Relaxed structures: Sc2CdS4

In Sc2CdS4, every Sc atom was replaced by Y, In or La. Each began in the structure of Sc2CdS4, and the atoms and the lattice relaxed within its symmetry.

Sc2CdS4 (Fd-3m), relaxed in revTPSS (VASP):
{"group": "Fd-3m", "origin": 2, "cell": {"a": 10.792}, "sites": [["Cd", "8a", 0.125, 0.125, 0.125], ["S", "32e", 0.0103, 0.0103, 0.7397], ["Sc", "16d", 0, 0, 0.5]]}

Y2CdS4 (Fd-3m), relaxed in revTPSS (VASP):
{"group": "Fd-3m", "origin": 2, "cell": {"a": 11.262}, "sites": [["Cd", "8a", 0.125, 0.125, 0.125], ["S", "32e", 0.007, 0.007, 0.743], ["Y", "16d", 0, 0, 0.5]]}

Y2CdS4 (Fd-3m), relaxed in LDA (CP2K):
{"group": "Fd-3m", "origin": 2, "cell": {"a": 11.036}, "sites": [["Cd", "8a", 0.125, 0.125, 0.125], ["S", "32e", 0.0072, 0.0072, 0.7428], ["Y", "16d", 0, 0, 0.5]]}

In2CdS4 (Fd-3m), relaxed in r2SCAN (VASP):
{"group": "Fd-3m", "origin": 2, "cell": {"a": 10.923}, "sites": [["Cd", "8b", 0.125, 0.125, 0.625], ["In", "16c", 0, 0, 0], ["S", "32e", 0.0096, 0.0096, 0.2404]]}

In2CdS4 (Fd-3m), relaxed in revTPSS (VASP):
{"group": "Fd-3m", "origin": 2, "cell": {"a": 10.95}, "sites": [["Cd", "8a", 0.125, 0.125, 0.125], ["In", "16d", 0, 0, 0.5], ["S", "32e", 0.0096, 0.0096, 0.7404]]}

In2CdS4 (Fd-3m), relaxed in LDA (CP2K):
{"group": "Fd-3m", "origin": 2, "cell": {"a": 10.791}, "sites": [["Cd", "8a", 0.125, 0.125, 0.125], ["In", "16d", 0, 0, 0.5], ["S", "32e", 0.0096, 0.0096, 0.7404]]}

La2CdS4 (Fd-3m), relaxed in r2SCAN (VASP):
{"group": "Fd-3m", "origin": 2, "cell": {"a": 11.739}, "sites": [["Cd", "8a", 0.125, 0.125, 0.125], ["La", "16d", 0, 0, 0.5], ["S", "32e", 0.0039, 0.0039, 0.7461]]}

La2CdS4 (Fd-3m), relaxed in PBEsol (VASP):
{"group": "Fd-3m", "origin": 2, "cell": {"a": 11.612}, "sites": [["Cd", "8a", 0.125, 0.125, 0.125], ["La", "16d", 0, 0, 0.5], ["S", "32e", 0.0038, 0.0038, 0.7462]]}

La2CdS4 (Fd-3m), relaxed in revTPSS (VASP):
{"group": "Fd-3m", "origin": 2, "cell": {"a": 11.746}, "sites": [["Cd", "8a", 0.125, 0.125, 0.125], ["La", "16d", 0, 0, 0.5], ["S", "32e", 0.0041, 0.0041, 0.7459]]}

La2CdS4 (Fd-3m), relaxed in LDA (CP2K):
{"group": "Fd-3m", "origin": 2, "cell": {"a": 11.564}, "sites": [["Cd", "8a", 0.125, 0.125, 0.125], ["La", "16d", 0, 0, 0.5], ["S", "32e", 0.0037, 0.0037, 0.7463]]}

Y2CdS4 (Fd-3m), held on the lattice of Sc2CdS4, relaxed in r2SCAN (VASP):
{"group": "Fd-3m", "origin": 2, "cell": {"a": 10.786}, "sites": [["Cd", "8a", 0.125, 0.125, 0.125], ["S", "32e", 0.0054, 0.0054, 0.7446], ["Y", "16d", 0, 0, 0.5]]}

Y2CdS4 (Fd-3m), held on the lattice of Sc2CdS4, relaxed in PBEsol (VASP):
{"group": "Fd-3m", "origin": 2, "cell": {"a": 10.679}, "sites": [["Cd", "8b", 0.125, 0.125, 0.625], ["S", "32e", 0.0053, 0.0053, 0.2447], ["Y", "16c", 0, 0, 0]]}

Y2CdS4 (Fd-3m), held on the lattice of Sc2CdS4, relaxed in revTPSS (VASP):
{"group": "Fd-3m", "origin": 2, "cell": {"a": 10.792}, "sites": [["Cd", "8a", 0.125, 0.125, 0.125], ["S", "32e", 0.0054, 0.0054, 0.7446], ["Y", "16d", 0, 0, 0.5]]}

Y2CdS4 (Fd-3m), held on the lattice of Sc2CdS4, relaxed in LDA (CP2K):
{"group": "Fd-3m", "origin": 2, "cell": {"a": 10.585}, "sites": [["Cd", "8a", 0.125, 0.125, 0.125], ["S", "32e", 0.0056, 0.0056, 0.7444], ["Y", "16d", 0, 0, 0.5]]}
